Trigonal Pd3TeSSe4 from first principles

Pd3TeSSe4 was derived from Pt3TeSSe4 (P3m1; itself made from PtSe2 by substitution) by replacing Pt by Pd.

VASP relaxed the cell in r2SCAN+D3(BJ), with PBE PAW potentials (S, Se, Pd, Te), a 500 eV cutoff, Gaussian smearing of 0.1 eV. That geometry also served for the hybrid HSE06+D3(BJ) (VASP) and MN15-L (VASP). A copy was also relaxed with rev-vdW-DF2 (VASP).

Computing times, on virtual CPUs of a shared AMD EPYC server
Method | k-points | One run
r2SCAN+D3(BJ) (VASP) | 10×10×2 | 4.6 min on 1 CPU
rev-vdW-DF2 (VASP) | 10×10×2 | 2.8 min on 1 CPU
r2SCAN (VASP) | 10×10×2 | 4.3 min on 1 CPU
MN15-L (VASP) | 10×10×2 | 21 min on 2 CPUs
HSE06+D3(BJ) (VASP) | 10×10×2 | 14 min on 16 CPUs
One run is the wall time to compute the 9-atom cell from scratch, at fixed geometry with those k-points, plus any analysis of its bands, orbitals and charges, which differs between methods. HSE06+D3(BJ) (VASP) takes its exact exchange from every second k-point along each axis.

The formation energy's elemental references include the S8 molecule. Optical values are for the mean permittivity over polarisations, from direct transitions, broadened by 0.1 eV or more, and lack excitons, local fields and phonons. They have a k-mesh of their own (14×14×4), which can leave them a few per cent off. Free electrons have Gaussian fillings of 0.2 eV here, and an assumed damping of 0.1 eV. In tests on known metals, the reflectance of orange or red light was typically 5 points off, but up to 30 in coloured ones such as copper and gold. In tests on known crystals, the index and extinction at 193 nm were typically 0.1 off, and at times 0.6. HSE06+D3(BJ) tends to make a metal's bands too wide and its moments too large, so a GGA is often nearer to measurement. MN15-L is a nonseparable meta-GGA of the Minnesota family, fitted mostly to molecules. The density of states is a broadened average over interpolated bands, and can be 20% or more from the value at the Fermi level itself.

The crystal is trigonal, P3m1 (No. 156), with a = 3.773 Å, c = 14.582 Å. Its sites are S 1c (2/3, 1/3, 0.7617); Se 1a (0, 0, 0.2395), 1c (2/3, 1/3, 0.0848), 1c (2/3, 1/3, 0.4165), 1a (0, 0, 0.9100); Te 1a (0, 0, 0.5811); Pd 1b (1/3, 2/3, 0.9973), 1b (1/3, 2/3, 0.3280), 1b (1/3, 2/3, 0.6811).

Property | r2SCAN+D3(BJ) | HSE06+D3(BJ) | rev-vdW-DF2 | MN15-L
Formation energy (eV/atom) | −0.312 | n/a | −0.300 | n/a
Volume per atom (Å³) | 19.98 | n/a | 20.15 | n/a
Reflectance at 589 nm (%) | 71.0 | n/a | 75.1 | 68.5
Refractive index at 589 nm | 2.78 | n/a | 2.03 | 3.05
Extinction coefficient at 193 nm | 0.93 | n/a | 1.14 | 0.90
Density of states at E_F (states/eV per atom) | 0.41 | 0.31 | 0.45 | 0.41

It has no band gap in r2SCAN+D3(BJ), and the states at the Fermi level are mainly Pd d and Se p. It has none in HSE06+D3(BJ) either.